Relaxed structures from a DFT study of interstitial Mg in ZrO2 (P21/c)

They can include metastable forms and reference structures, such as a clean host or a free molecule. Learned potentials proposed many of the starting structures, and made any amorphous part.

A periodic cell (MgO48Zr24, charge +2), relaxed in r2SCAN:
73
Lattice="6.0144 -5.2253 -5.2696 6.0144 5.2253 -5.2696 3.4302 0 10.5104" pbc="T T T"
O 8.464 0.825 -7.098
Zr 10.206 -0.234 -6.886
O 9.109 -1.812 -6.186
O 11.467 -1.241 -5.269
O 10.776 1.201 -5.313
O 6.256 -1.271 -5.197
O 6.222 3.946 -5.221
O 8.021 1.794 -4.47
O 8.078 -3.423 -4.442
Zr 10.025 -2.404 -4.366
Zr 9.731 2.856 -4.137
Zr 6.874 0.266 -3.833
Zr 12.037 0.195 -3.711
O 8.683 -0.884 -3.554
Mg 7.808 -2.418 -2.811
O 5.328 1.31 -2.81
O 5.255 -3.91 -2.742
O 10.456 1.372 -2.747
O 5.94 -1.458 -2.567
O 10.973 -1.336 -2.599
O 5.802 3.861 -2.606
O 7.605 -4.214 -1.896
O 7.675 0.86 -1.898
O 2.484 0.828 -1.806
O 12.784 0.865 -1.828
Zr 4.209 -0.225 -1.59
Zr 9.417 -0.173 -1.562
Zr 14.529 -0.219 -1.59
Zr 6.523 2.383 -1.202
Zr 6.21 -2.887 -0.898
O 3.081 -1.794 -0.873
O 8.166 -1.777 -0.942
O 8.211 3.508 -0.893
O 4.927 1.257 -0.198
O 10.03 1.282 -0.152
O 10.498 -1.259 0.038
O 5.326 -1.276 0.114
O 7.179 -3.488 0.813
O 7.201 1.764 0.756
O 12.337 1.776 0.789
Zr 8.956 -2.402 1.033
Zr 8.948 2.84 1.056
Zr 0.803 0.161 1.477
Zr 6.052 0.221 1.499
Zr 11.169 0.219 1.467
O 7.762 -0.877 1.734
O 12.914 -0.861 1.716
O 2.565 -0.822 1.777
O 7.768 4.365 1.77
O 4.431 1.39 2.447
O 9.616 -3.877 2.46
O 9.593 1.349 2.457
O 10.088 -1.355 2.674
O 4.898 -1.307 2.719
O 10.103 3.884 2.68
O 6.766 0.857 3.397
Zr 3.345 -0.176 3.697
Zr 8.521 -0.222 3.67
Zr 5.589 -2.798 4.128
Zr 10.749 -2.826 4.09
Zr 5.601 2.397 4.105
Zr 10.747 2.401 4.072
O 7.348 -1.752 4.388
O 7.332 3.466 4.375
O 9.193 -3.962 5.113
O 4.007 1.281 5.098
O 9.164 1.267 5.073
O 4.507 -1.248 5.334
O 6.328 1.747 6.036
Zr 8.069 -2.416 6.298
Zr 8.065 2.813 6.286
Zr 5.169 0.21 6.743
O 6.963 -0.847 7.022

A periodic cell (MgO48Zr24), relaxed in r2SCAN:
73
Lattice="6.0144 -5.2253 -5.2696 6.0144 5.2253 -5.2696 3.4302 0 10.5104" pbc="T T T"
O 8.491 0.84 -7.062
Zr 10.228 -0.192 -6.758
Zr 7.348 -2.825 -6.36
Zr 7.369 2.407 -6.348
O 9.072 -1.723 -6.053
O 10.952 1.269 -5.368
O 6.269 -1.247 -5.211
O 11.438 -1.221 -5.14
O 6.219 3.966 -5.131
O 8.104 1.794 -4.453
O 8.045 -3.427 -4.367
Zr 9.885 -2.215 -4.127
Zr 6.942 0.263 -3.79
Zr 12.107 0.272 -3.737
Zr 6.708 -5.036 -3.639
O 8.706 -0.757 -3.486
O 5.366 1.336 -2.768
O 5.25 -3.862 -2.713
O 10.539 1.362 -2.742
O 5.937 -1.39 -2.644
O 11.008 -1.346 -2.508
O 5.763 3.873 -2.485
O 7.62 -4.437 -1.796
O 7.667 0.859 -1.821
O 12.863 0.904 -1.82
Zr 4.423 -0.297 -1.602
O 2.546 0.785 -1.614
Zr 9.414 -0.183 -1.525
Zr 14.55 -0.229 -1.533
Zr 6.531 -2.839 -1.138
Zr 6.487 2.373 -1.092
O 3.143 -1.821 -0.898
O 8.338 -1.805 -0.894
O 8.217 3.465 -0.807
O 10.056 1.276 -0.116
O 4.859 1.366 -0.145
O 5.717 -1.333 -0.021
O 10.583 -1.256 0.109
Mg 3.276 0.405 0.631
O 7.307 -3.514 0.792
O 7.211 1.732 0.806
O 12.39 1.751 0.8
Zr 3.909 -2.323 1.008
Zr 9.008 -2.392 1.079
Zr 8.948 2.815 1.111
Zr 6.022 0.156 1.49
Zr 11.217 0.225 1.514
O 2.473 -0.875 1.816
O 7.803 -0.911 1.801
O 12.952 -0.852 1.798
O 7.794 4.341 1.837
O 4.333 1.308 2.401
O 9.684 -3.887 2.524
O 9.622 1.346 2.504
O 10.134 -1.352 2.721
O 4.929 -1.33 2.76
O 10.126 3.883 2.758
O 6.757 0.868 3.426
Zr 8.539 -0.213 3.691
Zr 3.356 -0.238 3.769
Zr 5.612 -2.824 4.151
Zr 5.623 2.38 4.16
O 7.342 -1.717 4.429
O 7.339 3.472 4.451
O 4.073 1.24 5.134
O 9.181 1.277 5.123
O 9.185 -3.95 5.154
O 4.525 -1.276 5.411
O 6.348 1.745 6.125
Zr 8.118 -2.379 6.304
Zr 8.08 2.813 6.362
Zr 5.204 0.179 6.829
O 6.956 -0.865 7.056

A periodic cell (MgO48Zr24, atomic moments summing to 1.5 μB), relaxed in r2SCAN:
73
Lattice="6.0144 -5.2253 -5.2696 6.0144 5.2253 -5.2696 3.4302 0 10.5104" pbc="T T T"
Zr 10.562 -0.328 -7.064
O 8.57 0.813 -7.004
Zr 7.391 -2.801 -6.352
Zr 7.348 2.421 -6.391
O 9.1 -1.637 -6.024
O 10.81 1.162 -5.362
O 11.477 -1.287 -5.161
Mg 8.963 0.188 -5.151
O 6.298 3.967 -5.226
O 6.275 -1.239 -5.129
O 8.143 -3.434 -4.431
O 8.095 1.742 -4.415
Zr 9.895 -2.452 -4.139
Zr 12.086 0.2 -3.722
Zr 6.729 0.243 -3.582
O 8.684 -0.795 -3.502
O 5.389 -3.854 -2.763
O 10.476 1.344 -2.728
O 5.195 1.357 -2.659
O 6.109 3.787 -2.669
O 5.82 -1.369 -2.491
O 10.985 -1.351 -2.522
O 7.649 -4.403 -1.79
O 7.621 0.822 -1.756
O 2.493 0.855 -1.771
O 12.826 0.854 -1.813
Zr 14.586 -0.204 -1.559
Zr 4.236 -0.227 -1.491
Zr 9.4 -0.217 -1.521
Zr 6.483 -2.851 -1.084
Zr 6.481 2.399 -1.072
O 8.238 -1.788 -0.861
O 3.077 -1.768 -0.803
O 8.267 3.447 -0.833
O 4.91 1.25 -0.056
O 10.082 1.25 -0.1
O 5.421 -1.282 0.124
O 10.557 -1.271 0.111
O 7.197 -3.464 0.822
O 12.415 1.729 0.83
O 7.252 1.747 0.854
Zr 8.984 -2.409 1.09
Zr 3.854 -2.346 1.142
Zr 8.992 2.826 1.091
Zr 0.959 0.222 1.492
Zr 6.088 0.204 1.548
Zr 11.234 0.2 1.543
O 13.003 -0.896 1.734
O 7.826 -0.873 1.799
O 2.741 -0.784 1.783
O 7.827 4.38 1.781
O 9.64 -3.875 2.497
O 9.668 1.339 2.52
O 4.517 1.337 2.557
O 10.153 -1.349 2.735
O 10.141 3.879 2.704
O 5.008 -1.352 2.765
O 6.833 0.848 3.463
Zr 8.565 -0.233 3.732
Zr 3.398 -0.224 3.752
Zr 5.636 -2.845 4.171
Zr 5.649 2.387 4.166
O 7.386 -1.767 4.431
O 7.39 3.466 4.392
O 9.241 -3.942 5.122
O 9.198 1.268 5.138
O 4.056 1.262 5.157
O 4.569 -1.272 5.377
O 6.396 1.735 6.067
Zr 8.126 -2.395 6.345
Zr 8.177 2.786 6.29
Zr 5.214 0.223 6.784
O 6.954 -0.86 7.068

A periodic cell (MgO48Zr24, charge +1, atomic moments summing to 0.7 μB), relaxed in r2SCAN:
73
Lattice="6.0144 -5.2253 -5.2696 6.0144 5.2253 -5.2696 3.4302 0 10.5104" pbc="T T T"
O 8.464 0.822 -7.101
Zr 10.215 -0.229 -6.885
O 9.107 -1.801 -6.187
O 11.482 -1.233 -5.27
O 10.764 1.192 -5.318
O 6.266 -1.278 -5.212
O 6.217 3.944 -5.22
O 8.02 1.793 -4.469
O 8.072 -3.426 -4.446
Zr 10.016 -2.4 -4.371
Zr 9.726 2.855 -4.144
Zr 6.863 0.257 -3.822
Zr 12.028 0.196 -3.716
O 8.687 -0.879 -3.554
Mg 7.805 -2.42 -2.813
O 5.31 1.331 -2.799
O 5.267 -3.902 -2.749
O 10.453 1.368 -2.747
O 5.955 -1.454 -2.577
O 10.977 -1.336 -2.595
O 5.802 3.866 -2.6
O 7.608 -4.219 -1.898
O 7.666 0.856 -1.89
O 2.488 0.827 -1.811
O 12.78 0.862 -1.827
Zr 4.23 -0.237 -1.6
Zr 9.413 -0.177 -1.563
Zr 14.531 -0.222 -1.59
Zr 6.512 2.382 -1.195
Zr 6.204 -2.876 -0.896
O 3.072 -1.79 -0.866
O 8.169 -1.775 -0.943
O 8.212 3.501 -0.891
O 4.929 1.254 -0.191
O 10.029 1.282 -0.153
O 10.508 -1.263 0.034
O 5.322 -1.259 0.118
O 7.18 -3.489 0.819
O 7.199 1.771 0.767
O 12.338 1.776 0.787
Zr 8.955 -2.4 1.033
Zr 8.948 2.842 1.058
Zr 0.808 0.163 1.472
Zr 6.049 0.224 1.503
Zr 11.17 0.221 1.465
O 7.76 -0.875 1.735
O 12.916 -0.858 1.714
O 2.566 -0.822 1.782
O 7.768 4.367 1.767
O 9.612 -3.878 2.459
O 9.591 1.346 2.453
O 4.43 1.39 2.454
O 10.089 -1.357 2.666
O 4.903 -1.307 2.722
O 10.101 3.882 2.681
O 6.768 0.854 3.402
Zr 3.344 -0.176 3.698
Zr 8.527 -0.226 3.671
Zr 5.59 -2.801 4.126
Zr 10.753 -2.834 4.083
Zr 5.602 2.394 4.106
Zr 10.751 2.397 4.078
O 7.348 -1.755 4.382
O 7.333 3.466 4.374
O 9.179 -3.965 5.108
O 4.007 1.28 5.103
O 9.163 1.265 5.071
O 4.507 -1.25 5.336
O 6.332 1.747 6.035
Zr 8.08 -2.414 6.293
Zr 8.07 2.815 6.291
Zr 5.174 0.21 6.748
O 6.962 -0.85 7.018

A periodic cell (MgO96Zr48, charge +2), relaxed in r2SCAN:
145
Lattice="-4.2916 10.4506 -5.2504 -4.2916 -10.4506 -5.2504 -6.8758 0 10.5295" pbc="T T T"
Zr -7.732 0.161 -8.981
Mg -6.763 2.82 -8.007
O -8.765 -1.345 -7.766
O -6.92 -4.355 -7.051
O -6.942 1.024 -7.105
Zr -10.388 -0.258 -6.777
Zr -8.106 -2.835 -6.343
O -6.399 -1.69 -6.064
Zr -8.354 2.322 -6.095
O -6.396 3.449 -6.147
O -4.526 -3.932 -5.375
O -4.538 1.286 -5.382
O -4.519 6.504 -5.361
O -4.495 -9.185 -5.338
O -9.802 1.188 -5.251
O -9.189 -1.287 -5.133
O -7.338 -3.489 -4.429
O -7.388 1.711 -4.39
O -7.346 6.954 -4.438
Zr -5.618 -2.38 -4.154
Zr -5.611 2.826 -4.165
Zr -5.631 8.046 -4.151
Zr -5.633 -7.643 -4.15
Zr -10.765 -2.402 -4.135
Zr -3.386 -4.93 -3.768
Zr -8.521 -5.013 -3.719
Zr -8.562 0.154 -3.652
Zr -3.378 0.225 -3.737
Zr -8.53 5.448 -3.701
Zr -3.37 5.447 -3.723
O -6.804 4.341 -3.465
O -6.741 -6.088 -3.425
O -11.948 -0.855 -3.427
O -6.806 -0.885 -3.423
O -4.962 1.346 -2.75
O -5.013 -9.135 -2.678
O -10.081 -3.882 -2.724
O -4.947 -3.905 -2.744
O -10.111 1.352 -2.689
O -4.954 6.569 -2.737
O -4.325 -6.685 -2.506
O -9.632 -1.353 -2.487
O -4.468 -1.358 -2.517
O -9.635 3.887 -2.503
O -4.469 3.877 -2.527
O -7.771 -4.381 -1.775
O -2.604 -4.352 -1.835
O -7.775 0.836 -1.773
O -12.944 0.87 -1.752
O -2.635 0.872 -1.807
O -7.78 6.087 -1.799
Zr -6.058 -5.447 -1.514
Zr -11.211 -0.219 -1.508
Zr -6.025 -0.232 -1.511
Zr -6.032 5.011 -1.526
Zr -8.961 -2.836 -1.071
Zr -3.805 -2.838 -1.101
Zr -8.904 2.399 -1.127
Zr -3.813 2.397 -1.104
Zr -8.973 7.621 -1.092
O -7.199 -7.014 -0.809
O -7.224 -1.754 -0.811
O -12.391 -1.732 -0.79
O -2.079 -1.745 -0.822
O -12.324 3.468 -0.835
O -7.185 3.467 -0.833
O -2.062 3.473 -0.812
O -7.235 8.676 -0.809
O -5.378 -3.977 -0.108
O -10.551 -3.942 -0.092
O -10.504 1.279 -0.113
O -5.38 1.266 -0.108
O -10.543 6.509 -0.09
O -5.38 6.485 -0.103
O -10.059 -6.482 0.131
O -10.062 -1.255 0.132
O -4.898 -1.279 0.118
O -9.965 4.006 0.081
O -4.878 3.959 0.12
O -4.937 -6.516 0.158
O -8.22 -3.468 0.842
O -3.062 1.736 0.828
O -8.222 1.778 0.838
O -8.209 6.99 0.837
O -8.267 -8.676 0.876
O -13.375 -3.462 0.853
O -13.356 1.817 0.901
Zr -11.409 2.843 0.985
Zr -11.643 -2.375 1.126
Zr -6.48 -2.392 1.108
Zr -6.466 2.839 1.114
Zr -6.561 -7.61 1.188
Zr -9.422 -4.981 1.542
Zr -9.375 0.22 1.544
Zr -4.259 0.214 1.532
Zr -9.36 5.477 1.551
O -7.678 -6.05 1.816
O -7.658 -0.858 1.813
O -2.529 -0.889 1.815
O -12.847 -0.836 1.836
O -12.767 4.345 1.792
O -7.635 4.376 1.815
O -10.981 -3.855 2.536
O -5.818 -3.873 2.524
O -10.99 1.393 2.513
O -5.825 1.352 2.524
O -10.967 6.58 2.539
O -10.455 3.904 2.725
O -10.482 -6.559 2.769
O -10.517 -1.305 2.761
O -5.342 -1.343 2.75
O -5.314 3.881 2.753
O -10.49 9.115 2.763
O -8.657 -4.341 3.471
O -3.522 0.846 3.471
O -8.659 0.873 3.46
O -8.63 6.112 3.466
Zr -6.905 -5.396 3.723
Zr -12.082 -0.189 3.749
Zr -6.908 -0.207 3.743
Zr -6.896 5.013 3.744
Zr -12.066 -5.439 3.756
Zr -12.019 5.059 3.76
Zr -9.817 -8.032 4.171
Zr -9.829 -2.797 4.154
Zr -9.816 2.41 4.163
Zr -4.682 2.395 4.165
Zr -9.818 7.63 4.173
O -8.093 -1.726 4.447
O -8.09 3.494 4.448
O -6.262 1.272 5.158
O -10.9 -6.479 5.405
O -5.761 -1.26 5.38
O -10.928 -1.248 5.378
O -10.941 3.97 5.372
O -10.934 9.174 5.383
O -9.069 -3.457 6.08
O -9.087 1.758 6.088
Zr -7.329 -2.375 6.368
Zr -7.342 2.834 6.372
Zr -5.119 0.214 6.805
O -8.518 -0.856 7.078
O -8.516 4.364 7.085
O -6.681 1.359 7.799
Zr -7.78 -0.211 8.998

A periodic cell (MgO96Zr48), relaxed in r2SCAN:
145
Lattice="-4.2916 10.4506 -5.2504 -4.2916 -10.4506 -5.2504 -6.8758 0 10.5295" pbc="T T T"
Zr -7.904 0.211 -8.882
O -8.835 -1.337 -7.743
O -6.927 -4.358 -7.055
O -7.015 0.849 -7.006
Zr -10.402 -0.21 -6.731
Zr -8.117 -2.841 -6.352
Zr -8.122 2.425 -6.325
O -6.389 -1.757 -6.077
O -6.37 3.497 -6.077
O -4.545 -3.944 -5.366
O -4.541 1.277 -5.395
O -4.543 6.51 -5.352
O -4.561 -9.169 -5.336
O -9.691 1.268 -5.34
O -9.202 -1.264 -5.168
O -7.378 -3.475 -4.422
O -7.354 1.782 -4.415
O -7.375 6.977 -4.411
Zr -5.649 -7.592 -4.161
Zr -10.747 -2.417 -4.166
Zr -5.632 -2.398 -4.146
Zr -5.608 2.851 -4.148
Zr -5.657 8.049 -4.145
Zr -8.506 0.219 -3.759
Zr -8.549 -5.028 -3.723
Zr -3.416 -4.975 -3.724
Zr -3.393 0.218 -3.731
Zr -8.548 5.439 -3.71
Zr -3.363 5.476 -3.732
O -6.806 -6.092 -3.45
O -6.765 -0.834 -3.485
O -11.93 -0.881 -3.442
O -6.802 4.37 -3.447
O -5.062 -9.063 -2.691
O -10.126 -3.911 -2.74
O -4.979 -3.876 -2.733
O -10.087 1.326 -2.744
O -4.953 1.353 -2.748
O -4.962 6.579 -2.734
O -9.53 -1.41 -2.613
O -4.475 -6.557 -2.511
O -4.468 -1.343 -2.512
O -9.64 3.874 -2.496
O -4.481 3.889 -2.509
O -7.775 -4.424 -1.817
O -2.65 -4.338 -1.789
O -7.785 0.84 -1.809
O -2.634 0.88 -1.807
O -7.799 6.093 -1.789
Zr -11.035 -0.299 -1.591
O -12.916 0.792 -1.592
Zr -6.055 -5.461 -1.508
Zr -6.051 -0.226 -1.523
Zr -6.062 5.002 -1.524
Zr -8.934 -2.879 -1.128
Zr -3.839 -2.822 -1.092
Zr -8.967 2.375 -1.094
Zr -3.826 2.4 -1.101
Zr -8.99 7.625 -1.091
O -12.32 -1.819 -0.874
O -7.137 -1.824 -0.873
O -7.242 -6.996 -0.796
O -2.097 -1.742 -0.815
O -7.242 3.475 -0.821
O -2.089 3.494 -0.829
O -7.249 8.693 -0.814
O -10.523 -3.987 -0.102
O -5.379 -3.983 -0.103
O -5.405 1.264 -0.111
O -10.61 1.369 -0.133
O -5.398 6.488 -0.116
O -9.754 -1.343 -0.016
O -10.07 -6.509 0.143
O -4.917 -6.503 0.134
O -4.893 -1.262 0.135
O -4.926 3.95 0.12
O -10.049 4.022 0.132
Mg -12.193 0.413 0.639
O -8.177 -3.535 0.803
O -13.371 -3.446 0.849
O -8.253 1.739 0.812
O -3.087 1.757 0.827
O -8.216 6.98 0.834
O -8.24 -8.712 0.895
O -13.432 1.802 0.921
Zr -11.555 -2.337 1.025
Zr -6.495 -7.627 1.129
Zr -6.489 -2.399 1.099
Zr -6.514 2.817 1.108
Zr -11.605 3.027 1.15
Zr -9.403 -4.996 1.543
Zr -9.441 0.156 1.494
Zr -4.268 0.226 1.535
Zr -9.375 5.488 1.555
O -7.676 -6.108 1.841
O -7.679 -0.916 1.829
O -12.992 -0.849 1.842
O -2.52 -0.839 1.81
O -12.823 4.439 1.85
O -7.674 4.351 1.823
O -11.122 1.323 2.417
O -10.954 -3.872 2.536
O -5.824 -3.88 2.524
O -5.858 1.341 2.526
O -10.971 6.585 2.548
O -10.489 -6.576 2.767
O -10.541 -1.33 2.761
O -5.352 -1.34 2.764
O -10.491 3.896 2.773
O -5.347 3.861 2.757
O -10.494 9.113 2.781
O -8.711 0.86 3.434
O -8.631 -4.321 3.454
O -3.549 0.854 3.486
O -8.654 6.073 3.479
Zr -12.057 -5.428 3.736
Zr -6.916 -5.417 3.73
Zr -6.942 -0.216 3.737
Zr -12.121 -0.219 3.776
Zr -12.075 5.048 3.785
Zr -6.915 4.995 3.751
Zr -9.839 -8.044 4.19
Zr -9.849 -2.819 4.157
Zr -9.827 2.388 4.163
Zr -4.707 2.392 4.186
Zr -9.81 7.63 4.196
O -8.125 -6.914 4.49
O -8.116 -1.723 4.464
O -8.098 3.458 4.452
O -6.268 -3.925 5.159
O -6.271 1.258 5.173
O -10.927 -6.476 5.389
O -10.946 -1.258 5.388
O -5.774 -1.255 5.402
O -10.918 3.975 5.392
O -10.957 9.203 5.404
O -9.101 -3.459 6.098
O -9.09 1.744 6.088
Zr -7.356 -2.386 6.381
Zr -7.344 2.822 6.383
Zr -5.096 0.189 6.84
O -8.528 -0.855 7.091
O -8.515 4.364 7.069
O -6.647 1.344 7.819
Zr -7.79 -0.219 9.014

A periodic cell (MgO48Zr24, charge +2), relaxed in HSE06:
73
Lattice="6.0144 -5.2253 -5.2696 6.0144 5.2253 -5.2696 3.4302 0 10.5104" pbc="T T T"
O 8.474 0.836 -7.113
Zr 10.201 -0.236 -6.891
O 9.101 -1.8 -6.169
O 11.454 -1.246 -5.259
O 10.793 1.207 -5.324
O 6.245 -1.27 -5.187
O 6.21 3.947 -5.214
O 8.029 1.785 -4.483
O 8.08 -3.424 -4.443
Zr 10.022 -2.405 -4.372
Zr 9.725 2.857 -4.14
Zr 6.875 0.276 -3.832
Zr 12.043 0.195 -3.706
O 8.67 -0.896 -3.54
Mg 7.802 -2.42 -2.81
O 5.337 1.309 -2.815
O 10.465 1.37 -2.753
O 5.264 -3.913 -2.745
O 5.932 -1.458 -2.56
O 10.963 -1.333 -2.596
O 5.792 3.862 -2.6
O 7.613 -4.206 -1.908
O 7.681 0.87 -1.91
O 2.491 0.841 -1.819
O 12.793 0.873 -1.842
Zr 4.201 -0.223 -1.591
Zr 9.413 -0.169 -1.564
Zr 14.526 -0.221 -1.592
Zr 6.528 2.384 -1.198
Zr 6.216 -2.889 -0.894
O 3.073 -1.78 -0.859
O 8.161 -1.772 -0.939
O 8.204 3.517 -0.88
O 4.935 1.259 -0.201
O 10.04 1.282 -0.159
O 10.487 -1.258 0.041
O 5.319 -1.282 0.116
O 7.21 1.755 0.743
O 7.185 -3.498 0.799
O 12.347 1.765 0.773
Zr 8.956 -2.4 1.03
Zr 8.946 2.841 1.054
Zr 0.804 0.159 1.48
Zr 6.06 0.221 1.5
Zr 11.171 0.221 1.469
O 7.757 -0.886 1.745
O 12.904 -0.872 1.73
O 2.557 -0.831 1.79
O 7.762 4.356 1.784
O 9.605 1.349 2.45
O 4.443 1.389 2.438
O 9.627 -3.877 2.454
O 10.078 -1.354 2.681
O 4.888 -1.307 2.722
O 10.093 3.884 2.688
O 6.774 0.865 3.381
Zr 3.346 -0.181 3.695
Zr 8.518 -0.223 3.667
Zr 5.594 -2.8 4.129
Zr 10.75 -2.825 4.094
Zr 5.607 2.395 4.106
Zr 10.751 2.4 4.074
O 7.341 -1.742 4.401
O 7.324 3.476 4.39
O 9.203 -3.963 5.11
O 4.016 1.282 5.088
O 9.175 1.266 5.066
O 4.5 -1.25 5.342
O 6.335 1.735 6.021
Zr 8.063 -2.416 6.295
Zr 8.06 2.813 6.282
Zr 5.171 0.21 6.745
O 6.955 -0.859 7.039

A periodic cell (MgO48Zr24), relaxed in HSE06:
73
Lattice="6.0144 -5.2253 -5.2696 6.0144 5.2253 -5.2696 3.4302 0 10.5104" pbc="T T T"
O 8.498 0.847 -7.075
Zr 10.225 -0.19 -6.76
Zr 7.349 -2.825 -6.356
Zr 7.369 2.4 -6.347
O 9.065 -1.712 -6.036
O 10.967 1.267 -5.378
O 6.257 -1.25 -5.205
O 11.424 -1.221 -5.131
O 6.208 3.963 -5.125
O 8.105 1.782 -4.467
O 8.052 -3.435 -4.376
Zr 9.882 -2.212 -4.123
Zr 6.939 0.265 -3.785
Zr 12.111 0.279 -3.737
Zr 6.712 -5.045 -3.64
O 8.697 -0.767 -3.471
O 5.374 1.337 -2.771
O 5.267 -3.866 -2.722
O 10.555 1.361 -2.744
O 5.923 -1.392 -2.637
O 10.996 -1.342 -2.502
O 5.754 3.877 -2.478
O 7.625 -4.426 -1.809
O 7.673 0.866 -1.83
O 12.872 0.911 -1.831
Zr 4.419 -0.299 -1.6
O 2.554 0.799 -1.627
Zr 9.413 -0.182 -1.524
Zr 14.55 -0.23 -1.533
Zr 6.536 -2.838 -1.132
Zr 6.493 2.373 -1.093
O 3.136 -1.824 -0.899
O 8.333 -1.796 -0.881
O 8.211 3.477 -0.796
O 4.871 1.373 -0.152
O 10.066 1.277 -0.123
O 5.717 -1.34 -0.024
O 10.573 -1.256 0.118
Mg 3.282 0.403 0.635
O 7.318 -3.519 0.784
O 7.216 1.725 0.792
O 12.396 1.74 0.788
Zr 3.91 -2.319 0.994
Zr 9.005 -2.389 1.079
Zr 8.944 2.816 1.11
Zr 6.014 0.153 1.486
Zr 11.217 0.223 1.516
O 2.47 -0.878 1.825
O 7.794 -0.915 1.812
O 12.943 -0.863 1.811
O 7.788 4.335 1.85
O 4.346 1.316 2.4
O 9.698 -3.886 2.519
O 9.63 1.342 2.495
O 10.122 -1.353 2.729
O 4.92 -1.332 2.764
O 10.115 3.881 2.765
O 6.761 0.877 3.411
Zr 8.534 -0.212 3.688
Zr 3.355 -0.234 3.764
Zr 5.615 -2.826 4.155
Zr 5.626 2.38 4.164
O 7.335 -1.709 4.44
O 7.332 3.478 4.462
O 4.083 1.242 5.128
O 9.19 1.276 5.118
O 9.196 -3.948 5.154
O 4.512 -1.275 5.415
O 6.357 1.734 6.114
Zr 8.111 -2.376 6.301
Zr 8.078 2.813 6.359
Zr 5.205 0.177 6.832
O 6.946 -0.875 7.068

A periodic cell (MgO48Zr24, charge +1, net moment 1 μB), relaxed in HSE06:
73
Lattice="6.0144 -5.2253 -5.2696 6.0144 5.2253 -5.2696 3.4302 0 10.5104" pbc="T T T"
O 8.483 0.847 -7.127
Zr 10.25 -0.205 -6.876
Zr 7.33 -2.814 -6.419
O 9.103 -1.77 -6.16
O 10.665 1.144 -5.271
O 6.246 -1.263 -5.201
O 11.48 -1.267 -5.248
O 6.209 3.948 -5.218
O 8.017 1.796 -4.48
O 8.074 -3.407 -4.436
Zr 10.004 -2.387 -4.364
Zr 9.787 2.831 -4.175
Zr 6.876 0.277 -3.829
Zr 12.037 0.191 -3.71
O 8.646 -0.913 -3.513
O 5.272 -3.896 -2.776
Mg 7.755 -2.441 -2.772
O 5.336 1.327 -2.82
O 10.476 1.359 -2.725
O 5.899 -1.411 -2.582
O 10.96 -1.333 -2.596
O 5.807 3.871 -2.6
O 7.646 -4.269 -1.919
O 7.675 0.868 -1.902
O 2.494 0.854 -1.823
O 12.802 0.868 -1.84
Zr 4.219 -0.214 -1.6
Zr 9.405 -0.182 -1.558
Zr 14.534 -0.218 -1.594
Zr 6.527 2.392 -1.194
Zr 6.165 -2.886 -0.867
O 3.098 -1.796 -0.892
O 8.173 -1.779 -0.931
O 8.221 3.495 -0.881
O 4.922 1.299 -0.209
O 10.044 1.272 -0.148
O 10.494 -1.265 0.042
O 5.303 -1.188 0.094
O 7.22 1.748 0.742
O 7.18 -3.503 0.82
O 12.357 1.76 0.769
Zr 8.939 -2.405 1.018
Zr 8.952 2.838 1.053
Zr 0.837 0.154 1.483
Zr 6.048 0.23 1.492
Zr 11.185 0.217 1.474
O 7.755 -0.882 1.743
O 12.907 -0.88 1.732
O 2.575 -0.847 1.763
O 7.767 4.349 1.784
O 9.627 -3.877 2.447
O 4.457 1.388 2.432
O 9.609 1.348 2.452
O 10.077 -1.355 2.676
O 4.913 -1.321 2.717
O 10.1 3.884 2.688
O 6.78 0.872 3.385
Zr 3.337 -0.188 3.67
Zr 8.517 -0.222 3.661
Zr 5.595 -2.807 4.129
Zr 5.604 2.392 4.107
Zr 10.767 2.394 4.079
O 7.344 -1.743 4.393
O 7.323 3.48 4.387
O 9.218 -3.959 5.095
O 4.022 1.273 5.083
O 9.173 1.265 5.063
O 4.506 -1.258 5.345
O 6.339 1.735 6.017
Zr 8.072 -2.404 6.293
Zr 8.062 2.825 6.281
Zr 5.17 0.212 6.74
O 6.943 -0.853 7.025

A periodic cell (MgO48Zr24, charge +1, net moment 1 μB), relaxed in HSE06:
73
Lattice="6.0144 -5.2253 -5.2696 6.0144 5.2253 -5.2696 3.4302 0 10.5104" pbc="T T T"
O 8.48 0.853 -7.129
Zr 10.205 -0.223 -6.89
Zr 7.339 -2.846 -6.431
Zr 7.325 2.398 -6.406
O 9.107 -1.786 -6.169
O 11.467 -1.246 -5.26
O 10.773 1.211 -5.339
O 6.244 -1.282 -5.222
O 6.183 3.943 -5.198
O 8.031 1.76 -4.473
O 8.081 -3.422 -4.444
Zr 10.028 -2.399 -4.375
Zr 9.705 2.86 -4.146
Zr 6.853 0.251 -3.817
Zr 12.04 0.216 -3.723
O 8.693 -0.896 -3.542
O 5.269 -3.927 -2.784
Mg 7.816 -2.424 -2.813
O 5.333 1.345 -2.805
O 10.464 1.369 -2.752
O 6.026 -1.426 -2.63
O 10.984 -1.328 -2.594
O 5.793 3.877 -2.593
O 7.619 -4.211 -1.917
O 7.682 0.872 -1.902
O 12.796 0.885 -1.852
O 2.495 0.835 -1.831
Zr 4.269 -0.296 -1.61
Zr 9.417 -0.175 -1.575
Zr 14.518 -0.226 -1.591
Zr 6.52 2.38 -1.196
Zr 6.178 -2.841 -0.932
O 8.166 -1.763 -0.949
O 8.201 3.519 -0.866
O 2.98 -1.735 -0.78
O 4.944 1.271 -0.187
O 10.042 1.282 -0.162
O 10.481 -1.259 0.04
O 5.321 -1.263 0.153
O 7.226 1.745 0.741
O 7.166 -3.481 0.801
O 12.359 1.744 0.756
Zr 8.938 -2.406 1.022
Zr 8.944 2.844 1.06
Zr 0.81 0.162 1.482
Zr 6.053 0.23 1.503
Zr 11.169 0.223 1.468
O 7.755 -0.886 1.748
O 12.89 -0.889 1.742
O 2.547 -0.844 1.818
O 7.755 4.352 1.786
O 9.619 -3.882 2.444
O 9.605 1.341 2.445
O 4.448 1.39 2.448
O 10.08 -1.363 2.668
O 4.88 -1.302 2.742
O 10.078 3.878 2.7
O 6.786 0.878 3.378
Zr 3.333 -0.179 3.706
Zr 8.526 -0.232 3.665
Zr 5.591 -2.8 4.128
Zr 5.605 2.391 4.107
O 7.328 -1.732 4.401
O 7.309 3.486 4.397
O 9.21 -3.97 5.094
O 4.015 1.283 5.09
O 9.164 1.255 5.071
O 4.499 -1.254 5.359
O 6.342 1.719 6.011
Zr 8.077 -2.419 6.29
Zr 8.06 2.812 6.296
Zr 5.184 0.208 6.77
O 6.951 -0.889 7.037
